Relaxed structures: OsRu3P8

In OsRu3P8, every P atom was replaced by As or Sb. Each began in the structure of OsRu3P8, and the atoms and the lattice relaxed within its symmetry.

OsRu3As8 (C2/m), held on the lattice of OsRu3P8, relaxed in PBEsol:
{"group": "C2/m", "cell": {"a": 10.201, "b": 5.75, "c": 5.874, "beta": 90.03}, "sites": [["As", "4i", 0.0836, 0, 0.8648], ["As", "4i", 0.0838, 0.5, 0.8664], ["As", "8j", 0.1671, 0.2484, 0.3641], ["Os", "2d", 0, 0.5, 0.5], ["Ru", "2c", 0, 0, 0.5], ["Ru", "4e", 0.25, 0.25, 0]]}
